Relaxed structures from a DFT study of interstitial Zn in HfSiO4 (I41/amd)

They can include metastable forms and reference structures, such as a clean host or a free molecule. Learned potentials proposed many of the starting structures, and made any amorphous part.

A periodic cell (Hf16O64Si16Zn, charge +2), relaxed in r2SCAN:
97
Lattice="6.5812 -6.5812 5.9708 6.5812 6.5812 5.9708 -6.5812 -6.5812 5.9708" pbc="T T T"
O -1.207 -1.696 2.634
O 1.241 -1.548 2.632
Si 0.001 -1.621 3.725
Hf 3.343 1.686 3.762
O 3.312 -0.428 4.11
O 3.316 -2.859 4.155
O 0.052 -2.843 4.787
O -0.023 -0.396 4.788
Hf 0.032 -4.919 5.205
Si 3.296 -1.62 5.228
O 2.076 -4.935 5.64
O 4.492 -4.921 5.623
O -2.042 -4.835 5.563
O 2.074 1.646 5.593
O 4.507 1.666 5.638
O -4.524 -5.003 5.808
O 2.074 -1.62 6.296
O 4.512 -1.616 6.301
Si 3.288 -4.923 6.724
Si -3.156 -4.822 6.698
Hf 0.003 -1.634 6.717
Hf 6.583 -1.617 6.719
Si 3.273 1.655 6.703
Hf 6.426 4.806 6.656
O -0.026 -6.139 7.122
O 0.002 -3.705 7.125
O 6.501 -3.682 7.104
O 6.586 0.431 7.117
O 6.604 2.845 7.117
O 6.373 -6.119 7.165
Zn -4.935 -6.451 7.455
O -3.082 -6.118 7.76
O 3.317 -6.139 7.802
O -3.209 -3.68 7.821
O 3.289 -3.706 7.801
O 3.276 0.445 7.79
O 3.266 2.871 7.783
Hf 3.275 -8.211 8.225
Si 0.003 -4.922 8.2
Si 6.449 -4.824 8.227
Hf 3.287 -1.635 8.207
Si 6.592 1.629 8.204
Hf -3.136 -8.357 8.271
O -1.163 -8.249 8.632
O 1.238 -8.196 8.617
O -1.221 -1.616 8.624
O 1.217 -1.62 8.63
O 5.354 -1.643 8.632
O 7.792 -1.638 8.617
O 7.817 -5.003 9.117
O -1.201 -4.921 9.302
O 1.215 -4.935 9.284
O 7.804 1.644 9.285
O 5.368 1.655 9.256
O 5.333 -4.837 9.362
Si 0.052 -8.219 9.712
Hf 3.26 -4.92 9.721
Si -0.004 -1.62 9.697
Si 6.578 -1.639 9.701
Hf 9.864 1.627 9.717
Hf 3.313 1.657 9.656
O 3.256 -9.447 10.121
O 3.308 -7.003 10.114
O 9.836 -2.854 10.116
O 3.24 -2.843 10.137
O 3.316 -0.395 10.137
O 9.861 -0.422 10.118
O 0.035 -9.435 10.779
O 0.011 -7.003 10.778
O -0.026 -2.859 10.77
O 6.616 -2.866 10.775
O -0.021 -0.428 10.816
O 6.564 -0.422 10.782
Hf -0.054 -11.475 11.162
Si 3.295 -8.22 11.195
Hf 0.009 -4.956 11.178
Hf 6.557 -4.925 11.241
Si 3.291 -1.622 11.199
Si 9.82 -1.638 11.183
O 2.068 -4.936 11.611
O 4.504 -4.926 11.64
O 2.08 -8.22 12.278
O 4.519 -8.225 12.264
O 4.497 -1.695 12.292
O 11.035 -1.669 12.264
O 8.634 -1.615 12.279
O 2.05 -1.55 12.291
Si 3.28 -4.952 12.692
Hf 6.597 -1.631 12.674
O 6.597 -6.136 13.105
O 6.606 -3.709 13.112
O 3.286 -6.15 13.779
O 3.267 -3.736 13.779
Hf 3.29 -8.196 14.175
Si 6.599 -4.926 14.192
O 5.365 -4.916 15.258
O 7.797 -4.936 15.303

A periodic cell (Hf16O64Si16Zn), relaxed in r2SCAN:
97
Lattice="6.5812 -6.5812 5.9708 6.5812 6.5812 5.9708 -6.5812 -6.5812 5.9708" pbc="T T T"
O 1.174 -1.689 2.637
O -1.254 -2.558 2.829
Si -0.101 -1.776 3.69
Hf 3.337 1.641 3.729
O 3.296 -2.867 4.137
O 3.287 -0.436 4.129
O -0.076 -0.476 4.76
O 0.139 -2.879 4.905
Hf 0.017 -4.943 5.221
Si 3.292 -1.648 5.216
O -4.465 -4.935 5.604
O -2.044 -4.917 5.639
O 2.096 -4.927 5.606
O 2.085 1.589 5.633
O 4.515 1.636 5.635
O 4.546 -4.914 5.676
O 2.094 -1.619 6.313
O 4.518 -1.649 6.284
Si -3.269 -4.933 6.705
Si 3.282 -4.887 6.696
Hf 0.013 -1.667 6.697
Hf 6.588 -1.568 6.688
Si 3.295 1.591 6.708
Hf 6.6 4.865 6.748
O 0.022 -6.154 7.126
O 6.793 -5.966 7.089
O 6.687 -3.576 7.089
O 6.585 0.443 7.116
O 6.673 2.808 7.053
O 0.019 -3.723 7.158
O -3.278 -6.148 7.789
O 3.241 -6.112 7.781
O -3.295 -3.717 7.782
O 3.267 -3.698 7.8
O 3.322 0.391 7.79
O 3.235 2.781 7.801
Hf 3.324 -8.369 8.219
Hf -3.305 -8.227 8.206
Si 0.009 -4.947 8.208
Si 6.765 -4.73 8.174
Hf 3.293 -1.631 8.214
Si 6.582 1.655 8.211
Zn 5.194 -6.623 8.318
O -1.22 -8.217 8.606
O 1.221 -8.214 8.596
O -1.214 -1.63 8.616
O 1.221 -1.621 8.63
O 5.371 -1.636 8.627
O 7.816 -1.616 8.635
O 5.424 -4.824 9.179
O -1.204 -4.951 9.284
O 1.221 -4.942 9.296
O 7.86 -4.851 9.33
O 5.39 1.48 9.305
O 7.814 1.668 9.273
Si 0.006 -8.219 9.672
Hf 3.227 -4.881 9.727
Si -0.002 -1.631 9.705
Si 6.592 -1.642 9.703
Hf 3.318 1.635 9.706
Hf 9.883 1.641 9.682
O 3.14 -9.464 10.147
O 3.333 -7.009 10.098
O 3.287 -2.854 10.125
O 9.883 -2.871 10.094
O 3.29 -0.426 10.121
O 9.903 -0.428 10.137
O 0.01 -9.433 10.742
O 0.006 -2.879 10.744
O 0.005 -6.998 10.755
O 6.58 -2.88 10.768
O 6.624 -0.452 10.808
O -0.022 -0.435 10.813
Hf 0.05 -11.492 11.154
Si 3.274 -8.226 11.189
Hf 6.612 -4.959 11.203
Hf 0.014 -4.93 11.193
Si 9.886 -1.671 11.191
Si 3.298 -1.633 11.202
O 2.103 -4.952 11.591
O 4.523 -4.932 11.564
O 4.505 -8.274 12.253
O 2.077 -8.152 12.28
O 11.1 -1.757 12.269
O 8.674 -1.69 12.271
O 2.086 -1.637 12.281
O 4.52 -1.643 12.266
Si 3.322 -4.938 12.673
Hf 6.599 -1.651 12.682
O 6.579 -6.16 13.068
O 6.597 -3.736 13.089
O 3.316 -3.718 13.746
O 3.326 -6.149 13.758
Hf 3.301 -8.225 14.171
Si 6.589 -4.956 14.165
O 7.804 -4.985 15.245
O 5.374 -4.941 15.248

A periodic cell (Hf16O64Si16Zn, charge -2), relaxed in r2SCAN:
97
Lattice="6.5812 -6.5812 5.9708 6.5812 6.5812 5.9708 -6.5812 -6.5812 5.9708" pbc="T T T"
O 1.229 -1.672 2.652
O -1.21 -1.649 2.664
Si 0.016 -1.675 3.743
Hf 3.323 1.707 3.722
O 3.22 -2.773 4.064
O 3.316 -0.383 4.099
O 0.037 -2.891 4.82
O 0.003 -0.466 4.819
Si 3.282 -1.61 5.194
Hf 0.126 -4.973 5.279
O 4.484 -4.51 5.381
O 2.23 -5.017 5.649
O -4.396 -4.861 5.61
O -2.004 -4.945 5.553
O 2.068 1.632 5.633
O 4.497 1.624 5.708
O 2.078 -1.663 6.293
O 4.504 -1.624 6.268
Si 3.6 -5.039 6.709
Hf -0.005 -1.69 6.733
Hf 6.584 -1.65 6.718
Si 3.257 1.62 6.742
Hf 6.475 4.953 6.725
Si -3.077 -5.028 6.807
O 5.337 -5.819 6.994
O 0.187 -6.195 7.091
O -0.102 -3.774 7.134
O 6.586 -3.702 7.133
O 6.614 0.428 7.138
O 6.59 2.881 7.15
Zn -4.92 -6.287 7.387
O 3.111 -6.197 7.834
O 3.401 -3.779 7.792
O -3.292 -3.695 7.794
O 3.254 0.388 7.803
O 3.254 2.843 7.816
O -2.016 -5.788 7.938
Si 6.403 -5.042 8.121
Hf -3.203 -8.229 8.206
Hf 3.266 -8.228 8.232
Si -0.304 -5.032 8.219
Hf 3.292 -1.693 8.191
Si 6.589 1.644 8.216
O -1.172 -8.296 8.62
O 1.237 -8.252 8.635
O 1.212 -1.664 8.634
O 5.356 -1.651 8.606
O 7.795 -1.628 8.623
O -1.214 -1.628 8.657
O 1.066 -5.014 9.276
O 7.693 -4.873 9.315
O 5.364 1.632 9.255
O 7.805 1.656 9.302
O 5.307 -4.957 9.364
Hf 3.173 -4.973 9.65
O -1.185 -4.493 9.553
Si 0.031 -8.215 9.707
Si 6.571 -1.655 9.687
Si 0.007 -1.611 9.732
Hf 3.313 1.641 9.743
Hf 9.881 1.698 9.696
O 3.32 -9.428 10.111
O 3.284 -7.015 10.142
O 3.255 -2.887 10.108
O 9.797 -2.83 10.106
O 3.288 -0.46 10.111
O 9.919 -0.409 10.135
O 0.067 -9.409 10.793
O -0.051 -6.987 10.761
O 6.545 -2.846 10.785
O -0.032 -0.378 10.817
O 6.582 -0.435 10.756
O 0.071 -2.765 10.871
Hf 6.56 -4.944 11.148
Hf -0.026 -11.458 11.205
Si 3.297 -8.236 11.208
Hf -0.006 -4.876 11.203
Si 3.273 -1.67 11.183
Si 9.833 -1.636 11.191
O 2.067 -4.924 11.594
O 4.506 -4.947 11.636
O 2.074 -8.21 12.275
O 4.512 -8.235 12.288
O 2.053 -1.658 12.271
O 8.628 -1.67 12.263
O 11.032 -1.718 12.28
O 4.491 -1.647 12.27
Si 3.283 -4.939 12.679
Hf 6.599 -1.645 12.67
O 6.616 -6.191 13.095
O 6.617 -3.736 13.08
O 3.275 -3.703 13.745
O 3.26 -6.154 13.758
Hf 3.287 -8.23 14.18
Si 6.612 -4.957 14.154
O 5.369 -4.95 15.185
O 7.801 -4.947 15.265

A periodic cell (Hf16O64Si16Zn, charge -4), relaxed in r2SCAN:
97
Lattice="6.5812 -6.5812 5.9708 6.5812 6.5812 5.9708 -6.5812 -6.5812 5.9708" pbc="T T T"
O 1.22 -1.771 2.682
O -1.211 -1.647 2.668
Hf 3.227 1.7 3.584
Si 0.007 -1.674 3.745
O 3.202 -2.766 4.067
O 3.261 -0.36 4.077
O -0.002 -2.88 4.844
O 0.036 -0.447 4.804
Si 3.265 -1.584 5.168
Hf 0.113 -4.962 5.296
O 4.488 -4.481 5.362
O -2.043 -4.974 5.563
O -4.429 -4.816 5.616
O 2.239 -5.016 5.659
O 2.087 1.624 5.664
O 4.566 1.578 5.806
O 4.491 -1.594 6.248
O 2.072 -1.651 6.288
Si 3.643 -5.039 6.703
Hf -0.01 -1.681 6.728
Hf 6.581 -1.639 6.701
Hf 6.611 4.938 6.717
Si -3.138 -5.027 6.837
Si 3.283 1.609 6.755
O 5.35 -5.75 6.982
O 0.177 -6.183 7.095
O -0.126 -3.767 7.141
O 6.555 -3.629 7.147
O 6.65 0.401 7.169
O 6.623 2.843 7.157
Zn -4.935 -6.269 7.405
O -3.193 -3.597 7.732
O 3.128 -6.198 7.822
O 3.409 -3.776 7.768
O 3.245 0.385 7.84
O 3.261 2.837 7.829
O -2.026 -5.773 7.929
Hf -3.275 -8.25 8.117
Hf 3.293 -8.234 8.215
Si -0.337 -5.028 8.231
Si 6.484 -4.986 8.156
Hf 3.294 -1.701 8.183
Si 6.598 1.629 8.228
O -1.185 -8.272 8.603
O 1.237 -8.25 8.63
O 1.209 -1.696 8.624
O -1.21 -1.6 8.637
O 5.353 -1.603 8.609
O 7.793 -1.636 8.648
O 1.058 -4.999 9.263
O 5.366 1.621 9.269
O 7.802 1.658 9.33
O 5.316 -4.976 9.365
O 7.638 -4.602 9.454
Hf 3.191 -4.981 9.629
O -1.215 -4.521 9.572
Si 0.016 -8.215 9.691
Si 0 -1.615 9.72
Si 6.559 -1.636 9.7
Hf 9.885 1.715 9.701
Hf 3.302 1.625 9.768
O 3.357 -2.905 10.019
O 3.329 -9.434 10.118
O 3.282 -7.024 10.119
O 9.824 -2.82 10.098
O 3.2 -0.491 10.148
O 9.93 -0.398 10.148
O 0.054 -9.412 10.774
O -0.047 -6.99 10.754
O 0.014 -2.779 10.839
O 6.462 -2.789 10.836
O 0.004 -0.38 10.791
O 6.597 -0.407 10.759
Hf -0.017 -11.466 11.242
Si 3.297 -8.23 11.201
Hf -0.022 -4.873 11.208
Hf 6.567 -4.906 11.165
Si 3.258 -1.752 11.175
Si 9.859 -1.639 11.197
O 2.072 -4.977 11.57
O 4.5 -4.941 11.636
O 2.095 -2.189 12.187
O 2.073 -8.2 12.264
O 4.524 -8.174 12.261
O 8.632 -1.681 12.255
O 11.053 -1.689 12.289
O 4.489 -1.625 12.25
Si 3.271 -4.951 12.673
Hf 6.585 -1.628 12.682
O 6.63 -6.19 13.108
O 6.609 -3.731 13.098
O 3.246 -6.165 13.754
O 3.317 -3.755 13.781
Hf 3.282 -8.215 14.187
Si 6.617 -4.959 14.166
O 5.379 -4.982 15.196
O 7.81 -4.935 15.264

A periodic cell (Hf16O64Si16Zn, charge -4, atomic moments summing to 1.4 μB), relaxed in r2SCAN:
97
Lattice="6.5812 -6.5812 5.9708 6.5812 6.5812 5.9708 -6.5812 -6.5812 5.9708" pbc="T T T"
Zn 1.644 0.324 1.493
O 1.212 -1.914 2.691
O -1.208 -1.63 2.662
Hf 3.258 1.679 3.635
Si 0.016 -1.698 3.742
O 3.239 -2.776 4.074
O 3.311 -0.38 4.126
O 0.049 -0.463 4.796
O -0.02 -2.886 4.861
Si 3.288 -1.614 5.196
Hf 0.112 -4.968 5.288
O 4.5 -4.5 5.365
O -2.011 -4.969 5.548
O -4.37 -4.654 5.512
O 2.074 1.624 5.647
O 2.24 -5.012 5.659
O 4.533 1.589 5.756
O 2.081 -1.679 6.296
O 4.502 -1.619 6.28
Si 3.636 -5.037 6.702
Hf -0.005 -1.692 6.731
Hf 6.588 -1.655 6.713
Si 3.27 1.61 6.74
Hf 6.558 4.951 6.741
Si -3.158 -5.033 6.767
O 5.337 -5.778 6.991
O 0.172 -6.193 7.098
O -0.122 -3.775 7.145
O 6.597 2.847 7.133
O 6.539 -3.653 7.166
O 6.644 0.408 7.155
O 3.118 -6.191 7.828
O 3.411 -3.776 7.782
O -3.252 -3.652 7.755
O 3.245 0.383 7.81
O 3.255 2.842 7.808
O -2.051 -5.779 7.926
Hf -3.265 -8.208 8.185
Hf 3.289 -8.221 8.214
Si -0.345 -5.037 8.223
Si 6.445 -5.03 8.154
Hf 3.298 -1.691 8.199
Si 6.603 1.637 8.217
O -1.172 -8.276 8.614
O 1.242 -8.257 8.638
O 1.213 -1.682 8.63
O -1.211 -1.618 8.644
O 5.355 -1.611 8.62
O 7.795 -1.637 8.638
O 1.052 -5.009 9.265
O 5.371 1.636 9.25
O 7.805 1.651 9.321
O 5.3 -4.974 9.375
O 7.655 -4.655 9.413
Hf 3.177 -4.968 9.639
O -1.212 -4.516 9.562
Si 0.025 -8.222 9.705
Si 0.004 -1.614 9.727
Si 6.567 -1.644 9.7
Hf 3.306 1.661 9.744
Hf 9.896 1.709 9.694
O 3.384 -9.388 10.071
O 3.269 -6.998 10.138
O 3.315 -2.887 10.064
O 9.817 -2.832 10.101
O 3.242 -0.461 10.129
O 9.921 -0.409 10.138
O 0.059 -9.412 10.792
O -0.044 -6.991 10.76
O 0.042 -2.777 10.849
O 6.486 -2.808 10.824
O -0.013 -0.383 10.8
O 6.602 -0.417 10.759
Si 3.305 -8.224 11.196
Hf -0.022 -4.874 11.202
Hf 6.564 -4.921 11.153
Si 3.276 -1.696 11.181
Si 9.848 -1.643 11.191
Hf 0.024 -11.481 11.277
O 2.067 -4.928 11.578
O 4.501 -4.945 11.642
O 2.079 -1.917 12.232
O 2.079 -8.217 12.259
O 4.519 -8.195 12.274
O 8.628 -1.678 12.256
O 11.044 -1.697 12.284
O 4.498 -1.63 12.262
Si 3.272 -4.944 12.679
Hf 6.582 -1.641 12.683
O 6.625 -6.199 13.086
O 6.613 -3.739 13.089
O 3.235 -6.172 13.742
O 3.283 -3.735 13.765
Hf 3.285 -8.237 14.182
Si 6.604 -4.972 14.155
O 5.351 -4.994 15.157
O 7.802 -4.956 15.243

A periodic cell (Hf16O64Si16Zn, charge -3, atomic moments summing to 0.8 μB), relaxed in r2SCAN:
97
Lattice="6.5812 -6.5812 5.9708 6.5812 6.5812 5.9708 -6.5812 -6.5812 5.9708" pbc="T T T"
Zn 1.633 0.31 1.481
O 1.221 -1.749 2.68
O -1.215 -1.649 2.67
Si 0.007 -1.684 3.749
Hf 3.291 1.709 3.68
O 3.213 -2.768 4.061
O 3.284 -0.37 4.089
O 0.006 -2.891 4.841
O 0.016 -0.462 4.814
Si 3.272 -1.598 5.179
Hf 0.119 -4.97 5.29
O 4.483 -4.487 5.365
O -2.028 -4.965 5.564
O -4.41 -4.851 5.607
O 2.075 1.633 5.648
O 2.233 -5.018 5.653
O 4.517 1.605 5.733
O 2.073 -1.66 6.289
O 4.496 -1.605 6.255
Si 3.621 -5.037 6.702
Hf -0.006 -1.687 6.734
Hf 6.582 -1.639 6.705
Si 3.269 1.617 6.748
Hf 6.538 4.934 6.731
Si -3.12 -5.028 6.824
O 5.326 -5.769 6.984
O 0.179 -6.191 7.094
O -0.115 -3.772 7.14
O 6.548 -3.643 7.144
O 6.627 0.419 7.147
O 6.61 2.854 7.151
O 3.115 -6.197 7.828
O 3.402 -3.777 7.775
O -3.249 -3.648 7.773
O 3.252 0.387 7.816
O 3.263 2.842 7.82
O -2.03 -5.783 7.937
Si 6.428 -5.003 8.126
Hf -3.239 -8.237 8.161
Hf 3.28 -8.23 8.222
Si -0.321 -5.032 8.223
Hf 3.296 -1.698 8.182
Si 6.595 1.634 8.224
O -1.176 -8.283 8.61
O 1.239 -8.251 8.632
O 1.216 -1.679 8.633
O 5.357 -1.617 8.607
O 7.797 -1.63 8.634
O -1.208 -1.607 8.652
O 1.061 -5.01 9.268
O 5.365 1.625 9.262
O 7.803 1.652 9.318
O 5.31 -4.963 9.363
O 7.673 -4.755 9.384
Hf 3.181 -4.981 9.632
O -1.198 -4.502 9.556
Si 0.024 -8.214 9.697
Si 0.01 -1.607 9.732
Si 6.568 -1.644 9.692
Hf 9.884 1.711 9.696
Hf 3.309 1.63 9.755
O 3.326 -9.433 10.116
O 3.282 -7.021 10.133
O 3.322 -2.905 10.053
O 9.815 -2.822 10.108
O 3.255 -0.481 10.123
O 9.925 -0.4 10.14
O 0.065 -9.408 10.781
O -0.049 -6.985 10.754
O 6.511 -2.823 10.802
O 0.001 -0.374 10.814
O 6.594 -0.423 10.758
O 0.042 -2.772 10.854
Hf -0.025 -11.455 11.229
Si 3.298 -8.236 11.206
Hf -0.012 -4.872 11.201
Hf 6.564 -4.93 11.154
Si 3.284 -1.722 11.168
Si 9.847 -1.63 11.196
O 4.507 -4.953 11.636
O 2.071 -4.938 11.578
O 2.084 -1.913 12.222
O 2.074 -8.207 12.27
O 4.517 -8.208 12.281
O 8.63 -1.676 12.258
O 11.041 -1.694 12.288
O 4.504 -1.635 12.253
Si 3.279 -4.948 12.673
Hf 6.594 -1.641 12.675
O 6.628 -6.192 13.1
O 6.614 -3.735 13.086
O 3.249 -6.162 13.753
O 3.29 -3.733 13.757
Hf 3.287 -8.221 14.185
Si 6.616 -4.959 14.159
O 5.374 -4.969 15.186
O 7.807 -4.939 15.264

A periodic cell (Hf16O64Si16Zn, charge -1, atomic moments summing to 0.8 μB), relaxed in r2SCAN:
97
Lattice="6.5812 -6.5812 5.9708 6.5812 6.5812 5.9708 -6.5812 -6.5812 5.9708" pbc="T T T"
O -1.19 -1.717 2.65
O 1.264 -1.591 2.677
Si 0.022 -1.643 3.729
Hf 3.312 1.629 3.712
O 3.299 -2.86 4.174
O 3.308 -0.436 4.199
O 0.038 -2.857 4.816
O -0.039 -0.426 4.806
Hf -0.033 -4.933 5.239
Si 3.293 -1.651 5.264
O -2.094 -4.947 5.641
O 4.485 -4.876 5.604
O 2.068 1.631 5.63
O 2.062 -4.939 5.652
O 4.511 1.654 5.65
O 2.068 -1.646 6.327
O 4.51 -1.643 6.336
Si -3.415 -4.902 6.653
Si 3.295 -4.911 6.715
Hf -0.009 -1.648 6.718
Hf 6.591 -1.648 6.723
Si 3.281 1.645 6.711
Hf 6.466 4.867 6.717
Zn -4.954 -6.485 6.761
O -0.009 -3.718 7.135
O 6.579 -3.711 7.139
O 6.587 0.4 7.146
O 6.622 2.808 7.135
O 0.005 -6.152 7.162
O 6.082 -6.136 7.266
O 3.276 -6.116 7.81
O -3.308 -3.734 7.817
O 3.29 -3.692 7.79
O 3.291 0.433 7.792
O 3.263 2.876 7.775
O -3 -6.165 7.93
Hf 3.321 -8.187 8.2
Si -0.002 -4.923 8.227
Si 6.487 -4.909 8.238
Hf 3.285 -1.62 8.233
Si 6.598 1.615 8.224
Hf -3.201 -8.265 8.287
O -1.167 -8.26 8.638
O -1.229 -1.665 8.611
O 1.204 -1.633 8.642
O 5.363 -1.629 8.647
O 7.795 -1.649 8.618
O 1.255 -8.221 8.652
O 7.765 -4.997 9.265
O -1.183 -4.883 9.34
O 1.225 -4.909 9.295
O 5.378 1.648 9.293
O 7.808 1.626 9.305
O 5.341 -4.787 9.382
Si 0.036 -8.214 9.72
Hf 3.284 -4.906 9.718
Si -0.027 -1.634 9.705
Si 6.589 -1.638 9.712
Hf 9.877 1.634 9.718
Hf 3.296 1.748 9.697
O 3.46 -9.319 10.004
O 3.309 -6.945 10.134
O 9.843 -2.866 10.115
O 3.333 -2.839 10.089
O 9.851 -0.435 10.104
O 3.26 -0.398 10.164
O -0.038 -9.416 10.796
O 0.012 -6.989 10.782
O -0.023 -2.856 10.78
O 6.622 -2.848 10.796
O -0.098 -0.411 10.763
O 6.589 -0.419 10.786
Hf 0.033 -11.478 11.194
Si 3.315 -8.199 11.172
Hf 0.008 -4.922 11.21
Hf 6.577 -4.926 11.198
Si 3.354 -1.658 11.196
Si 9.823 -1.646 11.181
O 2.18 -10.868 11.352
O 2.084 -4.911 11.622
O 4.513 -4.911 11.648
O 2.081 -8.2 12.24
O 4.508 -8.238 12.276
O 2.167 -1.852 12.3
O 4.564 -1.65 12.275
O 8.623 -1.62 12.27
O 11.011 -1.64 12.273
Si 3.293 -4.936 12.711
Hf 6.601 -1.643 12.703
O 6.56 -6.161 13.093
O 6.606 -3.723 13.11
O 3.281 -6.17 13.764
O 3.327 -3.745 13.819
Hf 3.285 -8.253 14.163
Si 6.574 -4.95 14.177
O 7.792 -4.986 15.242
O 5.364 -4.927 15.256

A periodic cell (Hf16O64Si16Zn, charge +1, atomic moments summing to 0.9 μB), relaxed in r2SCAN:
97
Lattice="6.5812 -6.5812 5.9708 6.5812 6.5812 5.9708 -6.5812 -6.5812 5.9708" pbc="T T T"
O 1.281 -1.682 2.633
O -1.107 -1.954 2.693
Hf 3.331 1.64 3.735
Si 0.109 -1.749 3.752
O 3.324 -2.869 4.141
O 3.307 -0.434 4.139
O 0.003 -0.447 4.731
O 0.119 -2.898 4.876
Hf 0.001 -4.964 5.22
Si 3.312 -1.649 5.219
O -4.507 -4.964 5.634
O -2.068 -4.933 5.63
O 2.067 -4.865 5.571
O 2.088 1.611 5.65
O 4.522 1.624 5.628
O 4.519 -4.948 5.708
O 4.53 -1.655 6.295
O 2.094 -1.628 6.299
Si -3.283 -4.941 6.709
Si 3.221 -4.849 6.689
Hf 0.022 -1.667 6.727
Hf 6.601 -1.626 6.704
Si 3.312 1.596 6.71
Hf 6.666 4.807 6.674
O 0.011 -6.155 7.119
O 6.674 -3.682 7.088
O 6.58 0.409 7.124
O 6.633 2.803 7.087
O 6.642 -6.136 7.205
O 0.008 -3.725 7.152
O -3.286 -6.154 7.791
O 3.044 -6.058 7.765
O -3.283 -3.721 7.782
O 3.265 -3.67 7.799
O 3.325 0.394 7.792
O 3.328 2.782 7.804
Hf 3.186 -8.365 8.203
Hf -3.253 -8.229 8.204
Zn 4.966 -6.587 8.199
Si -0.005 -4.948 8.205
Si 6.725 -4.813 8.204
Hf 3.314 -1.63 8.205
Si 6.596 1.616 8.206
O -1.226 -8.225 8.616
O 1.165 -8.205 8.605
O 5.388 -1.663 8.619
O 7.822 -1.656 8.626
O -1.198 -1.643 8.622
O 1.233 -1.632 8.627
O 5.395 -4.912 9.195
O -1.213 -4.961 9.285
O 1.185 -4.921 9.32
O 7.852 -4.869 9.327
O 5.39 1.636 9.292
O 7.82 1.624 9.259
Si -0.022 -8.232 9.697
Hf 3.193 -4.876 9.731
Si 6.602 -1.664 9.699
Si 0.015 -1.64 9.701
Hf 3.308 1.633 9.7
Hf 9.878 1.638 9.686
O 3.245 -9.456 10.129
O 3.308 -6.991 10.109
O 3.304 -2.854 10.121
O 9.911 -2.87 10.104
O 3.32 -0.425 10.114
O 9.893 -0.427 10.129
O 0 -9.455 10.759
O -0.001 -7.021 10.78
O 0.032 -2.877 10.769
O 6.577 -2.891 10.77
O 6.608 -0.451 10.781
O 0.015 -0.449 10.814
Hf 0.012 -11.514 11.162
Si 3.307 -8.217 11.186
Hf -0.006 -4.969 11.189
Hf 6.611 -4.952 11.218
Si 9.906 -1.661 11.19
Si 3.328 -1.633 11.19
O 2.087 -4.938 11.608
O 4.517 -4.936 11.569
O 2.095 -8.196 12.271
O 4.535 -8.246 12.253
O 2.106 -1.658 12.258
O 8.669 -1.704 12.251
O 11.134 -1.687 12.262
O 4.535 -1.642 12.269
Si 3.322 -4.945 12.679
Hf 6.595 -1.654 12.677
O 6.582 -6.161 13.079
O 6.588 -3.738 13.099
O 3.325 -6.158 13.757
O 3.322 -3.728 13.754
Hf 3.309 -8.234 14.176
Si 6.589 -4.956 14.176
O 5.382 -4.956 15.27
O 7.805 -4.964 15.254

A periodic cell (Hf16O64Si16Zn, charge +2), relaxed in r2SCAN:
97
Lattice="6.5812 -6.5812 5.9708 6.5812 6.5812 5.9708 -6.5812 -6.5812 5.9708" pbc="T T T"
O 1.268 -1.737 2.61
O -1.171 -1.843 2.672
Si 0.132 -1.802 3.73
Hf 3.318 1.633 3.709
O 3.296 -2.884 4.14
O 3.301 -0.446 4.124
O -0.05 -0.436 4.64
O 0.108 -2.913 4.866
Hf 0.022 -4.983 5.227
Si 3.301 -1.659 5.208
O -4.503 -4.973 5.628
O -2.061 -4.929 5.624
O 4.542 -4.925 5.644
O 2.087 1.603 5.625
O 4.517 1.624 5.624
O 2.099 -5.009 5.652
O 4.516 -1.669 6.291
O 2.074 -1.62 6.281
Si 3.322 -4.955 6.714
Si -3.279 -4.942 6.703
Hf 0.013 -1.678 6.748
Hf 6.599 -1.628 6.689
Si 3.304 1.588 6.693
Hf 6.625 4.885 6.669
O 0 -6.169 7.122
O 0.01 -3.733 7.145
O 6.675 -3.698 7.05
O 6.588 0.422 7.119
O 6.595 2.843 7.108
O 6.531 -6.18 7.257
O -3.279 -6.159 7.784
O 3.402 -6.185 7.817
O -3.284 -3.72 7.776
O 3.24 -3.737 7.797
O 3.323 0.4 7.786
O 3.276 2.805 7.77
Hf 3.171 -8.38 8.129
Hf -3.251 -8.239 8.194
Si -0.02 -4.955 8.199
Si 6.688 -4.832 8.17
Hf 3.309 -1.637 8.182
Si 6.6 1.634 8.204
O -1.206 -8.233 8.598
O 1.208 -8.214 8.595
O 5.378 -1.681 8.603
O 7.815 -1.652 8.608
O -1.199 -1.644 8.611
O 1.23 -1.633 8.617
Zn 5.058 -6.608 9.102
O 5.398 -4.749 9.236
O -1.215 -4.951 9.288
O 1.196 -4.964 9.286
O 7.83 -4.881 9.298
O 7.819 1.634 9.28
O 5.382 1.66 9.281
Si -0.007 -8.228 9.685
Hf 3.152 -4.778 9.743
Si 6.596 -1.653 9.679
Si 0.012 -1.64 9.697
Hf 3.311 1.624 9.703
Hf 9.889 1.632 9.686
O 3.252 -9.44 10.078
O 3.36 -6.992 10.104
O 9.899 -2.877 10.104
O 3.272 -2.814 10.108
O 3.325 -0.412 10.096
O 9.903 -0.441 10.105
O 0.014 -9.45 10.74
O 0.007 -7.014 10.764
O 0.02 -2.87 10.766
O 6.601 -2.857 10.781
O 0.003 -0.44 10.803
O 6.584 -0.444 10.766
Hf 0.017 -11.508 11.143
Si 3.308 -8.247 11.182
Hf -0.017 -4.951 11.202
Hf 6.633 -4.88 11.22
Si 9.9 -1.66 11.175
Si 3.302 -1.599 11.189
O 2.079 -4.91 11.604
O 4.514 -4.931 11.554
O 4.543 -8.262 12.233
O 2.092 -8.202 12.245
O 8.662 -1.674 12.249
O 11.092 -1.676 12.292
O 2.086 -1.618 12.255
O 4.519 -1.645 12.255
Si 3.321 -4.943 12.674
Hf 6.565 -1.648 12.661
O 6.586 -6.16 13.044
O 6.608 -3.73 13.089
O 3.318 -6.166 13.74
O 3.331 -3.727 13.748
Hf 3.302 -8.235 14.167
Si 6.595 -4.963 14.157
O 5.385 -4.961 15.242
O 7.814 -4.969 15.234
